Relaxed structures: BaTiO3

Films of BaTiO3 were cut with (001) or (100) faces. Each has the bulk's composition, and bare surfaces. Indices refer to the conventional cell of the ordered crystal (C2/m). The in-plane lattice was held at the bulk's, and all atoms relaxed.

BaTiO3 (C2/m), relaxed in HSE06:
{"group": "C2/m", "cell": {"a": 14.079, "b": 3.837, "c": 6.688, "beta": 113.9}, "sites": [["Ba", "4i", 0.1047, 0, 0.2879], ["O", "4i", 0.0385, 0.5, 0.8255], ["O", "4i", 0.1783, 0.5, 0.5846], ["O", "4i", 0.1907, 0, 0.9241], ["Ti", "4i", 0.1667, 0.5, 0.8387]]}

BaTiO3 (C2/m), relaxed in r2SCAN+D3(BJ)-ATM:
{"group": "C2/m", "cell": {"a": 14.225, "b": 3.827, "c": 6.534, "beta": 113.7}, "sites": [["Ba", "4i", 0.105, 0, 0.2757], ["O", "4i", 0.0406, 0.5, 0.8337], ["O", "4i", 0.1769, 0.5, 0.5752], ["O", "4i", 0.1904, 0, 0.9264], ["Ti", "4i", 0.1664, 0.5, 0.8373]]}

The (001) surface of BaTiO3 (C2/m), 12.1 Å film, relaxed in HSE06:
20
Lattice="3.8258 0 0 -1.9129 7.1048 0 0 0 24.1113" pbc="T T F"
O 1.913 1.37 6.736
Ba 1.913 3.86 7.447
O 0 5.533 7.444
Ti 1.913 0.191 7.952
O 0 0.113 8.698
O 1.913 1.472 9.564
O 0 3.462 9.749
Ti 0 1.653 9.946
Ba 1.913 5.234 10.806
O 0 0.999 11.615
O 0 5.376 12.496
Ba 1.913 1.141 13.306
Ti 0 4.721 14.165
O 0 2.913 14.362
O 1.913 4.903 14.548
O 0 6.262 15.413
Ti 1.913 6.184 16.16
O 0 0.842 16.667
Ba 1.913 2.515 16.664
O 1.913 5.005 17.375

The (001) surface of BaTiO3 (C2/m), 12.1 Å film, relaxed in PBEsol:
20
Lattice="3.7899 0 0 -1.8949 7.0396 0 0 0 24.1113" pbc="T T F"
O 1.895 1.323 6.722
O 0 5.427 7.436
Ba 1.895 3.76 7.511
Ti 1.895 0.145 7.954
O 0 0.064 8.73
O 1.895 1.506 9.521
O 0 3.471 9.784
Ti 0 1.645 9.951
Ba 1.895 5.204 10.797
O 0 0.959 11.61
O 0 5.358 12.501
Ba 1.895 1.113 13.314
Ti 0 4.671 14.16
O 0 2.845 14.328
O 1.895 4.81 14.59
O 0 6.252 15.382
Ti 1.895 6.171 16.157
Ba 1.895 2.557 16.6
O 0 0.89 16.676
O 1.895 4.993 17.39

The (001) surface of BaTiO3 (C2/m), 12.1 Å film, relaxed in r2SCAN:
20
Lattice="3.8355 0 0 -1.9177 7.119 0 0 0 24.1113" pbc="T T F"
O 1.918 1.335 6.723
Ba 1.918 3.814 7.486
O 0 5.511 7.479
Ti 1.918 0.164 7.963
O 0 0.096 8.711
O 1.918 1.489 9.556
O 0 3.47 9.755
Ti 0 1.65 9.953
Ba 1.918 5.254 10.789
O 0 0.975 11.621
O 0 5.412 12.49
Ba 1.918 1.133 13.322
Ti 0 4.738 14.158
O 0 2.917 14.356
O 1.918 4.898 14.555
O 0 6.291 15.4
Ti 1.918 6.223 16.148
O 0 0.876 16.632
Ba 1.918 2.574 16.625
O 1.918 5.053 17.389

The (001) surface of BaTiO3 (C2/m), 12.1 Å film, relaxed in r2SCAN+D3(BJ)-ATM:
20
Lattice="3.8314 0 0 -1.9157 7.0936 0 0 0 24.1113" pbc="T T F"
O 1.916 1.329 6.728
Ba 1.916 3.799 7.497
O 0 5.487 7.481
Ti 1.916 0.161 7.97
O 0 0.092 8.718
O 1.916 1.489 9.56
O 0 3.465 9.768
Ti 0 1.645 9.959
Ba 1.916 5.236 10.792
O 0 0.965 11.622
O 0 5.4 12.489
Ba 1.916 1.129 13.319
Ti 0 4.719 14.152
O 0 2.899 14.344
O 1.916 4.876 14.551
O 0 6.273 15.394
Ti 1.916 6.203 16.141
O 0 0.878 16.63
Ba 1.916 2.566 16.614
O 1.916 5.036 17.383

The (100) surface of BaTiO3 (C2/m), 12.9 Å film, relaxed in HSE06:
20
Lattice="6.611 0 0 0 3.8258 0 0 0 24.9919" pbc="T T F"
O 5.899 1.913 7.098
Ba 1.081 0 7.378
O 2.84 1.913 7.735
Ti 4.561 1.913 8.237
O 4.628 0 8.763
O 0.79 0 10.047
O 5.12 1.913 10.201
Ti 5.66 0 10.433
Ba 2.352 1.913 11.085
O 5.337 0 12.18
O 2.287 0 12.812
Ba 5.272 1.913 13.907
Ti 1.964 0 14.559
O 2.503 1.913 14.79
O 0.222 0 14.945
O 2.996 0 16.228
Ti 3.063 1.913 16.754
O 4.784 1.913 17.256
Ba 6.542 0 17.613
O 1.724 1.913 17.894

The (100) surface of BaTiO3 (C2/m), 12.9 Å film, relaxed in PBEsol:
20
Lattice="6.5591 0 0 0 3.7899 0 0 0 24.9919" pbc="T T F"
O 5.736 1.895 7.143
Ba 0.961 0 7.397
O 2.684 1.895 7.733
Ti 4.394 1.895 8.288
O 4.408 0 8.855
O 0.714 0 10.009
O 4.98 1.895 10.269
Ti 5.546 0 10.483
Ba 2.263 1.895 11.042
O 5.352 0 12.253
O 2.212 0 12.739
Ba 5.301 1.895 13.95
Ti 2.018 0 14.509
O 2.584 1.895 14.723
O 0.291 0 14.983
O 3.156 0 16.137
Ti 3.169 1.895 16.704
O 4.88 1.895 17.259
Ba 0.044 0 17.595
O 1.828 1.895 17.849

The (100) surface of BaTiO3 (C2/m), 12.9 Å film, relaxed in r2SCAN:
20
Lattice="6.5812 0 0 0 3.8355 0 0 0 24.9919" pbc="T T F"
O 5.863 1.918 7.056
Ba 1.069 0 7.361
O 2.809 1.918 7.743
Ti 4.542 1.918 8.228
O 4.614 0 8.751
O 0.824 0 10.037
O 5.125 1.918 10.193
Ti 5.654 0 10.428
Ba 2.379 1.918 11.071
O 5.304 0 12.177
O 2.285 0 12.814
Ba 5.21 1.918 13.921
Ti 1.935 0 14.564
O 2.464 1.918 14.799
O 0.184 0 14.955
O 2.976 0 16.241
Ti 3.047 1.918 16.763
O 4.78 1.918 17.248
Ba 6.52 0 17.63
O 1.727 1.918 17.936

The (100) surface of BaTiO3 (C2/m), 12.9 Å film, relaxed in r2SCAN+D3(BJ)-ATM:
20
Lattice="6.5547 0 0 0 3.8314 0 0 0 24.9919" pbc="T T F"
O 5.824 1.916 7.068
Ba 1.057 0 7.369
O 2.781 1.916 7.756
Ti 4.511 1.916 8.246
O 4.572 0 8.773
O 0.821 0 10.036
O 5.106 1.916 10.206
Ti 5.63 0 10.439
Ba 2.367 1.916 11.069
O 5.29 0 12.189
O 2.268 0 12.803
Ba 5.192 1.916 13.923
Ti 1.929 0 14.553
O 2.453 1.916 14.785
O 0.183 0 14.956
O 2.987 0 16.219
Ti 3.047 1.916 16.746
O 4.778 1.916 17.235
Ba 6.501 0 17.623
O 1.734 1.916 17.924
